Relaxed structures: Mg2CdZnSe4

In Mg2CdZnSe4, every Mg atom was replaced by Be or Ca. Each began in the structure of Mg2CdZnSe4, and the atoms and the lattice relaxed within its symmetry.

Mg2CdZnSe4 (Amm2), relaxed in r2SCAN+D4:
{"group": "Amm2", "cell": {"a": 4.171, "b": 8.377, "c": 11.775}, "sites": [["Cd", "2a", 0, 0, 0.998], ["Mg", "4e", 0.5, 0.2484, 0.75], ["Se", "2b", 0.5, 0, 0.1313], ["Se", "2b", 0.5, 0, 0.6189], ["Se", "4d", 0, 0.2376, 0.3757], ["Zn", "2a", 0, 0, 0.5005]]}

Be2CdZnSe4 (Amm2), relaxed in PBEsol:
{"group": "Amm2", "cell": {"a": 3.84, "b": 7.706, "c": 11.231}, "sites": [["Be", "4e", 0.5, 0.2496, 0.2501], ["Cd", "2a", 0, 0, 0.9987], ["Se", "2b", 0.5, 0, 0.15], ["Se", "2b", 0.5, 0, 0.6372], ["Se", "4d", 0, 0.2398, 0.3567], ["Zn", "2a", 0, 0, 0.5004]]}

Ca2CdZnSe4 (Amm2), relaxed in r2SCAN+D4:
{"group": "Amm2", "cell": {"a": 4.33, "b": 8.697, "c": 12.686}, "sites": [["Ca", "4e", 0.5, 0.2483, 0.75], ["Cd", "2a", 0, 0, 0.9969], ["Se", "2b", 0.5, 0, 0.1159], ["Se", "2b", 0.5, 0, 0.6057], ["Se", "4d", 0, 0.2357, 0.39], ["Zn", "2a", 0, 0, 0.5015]]}
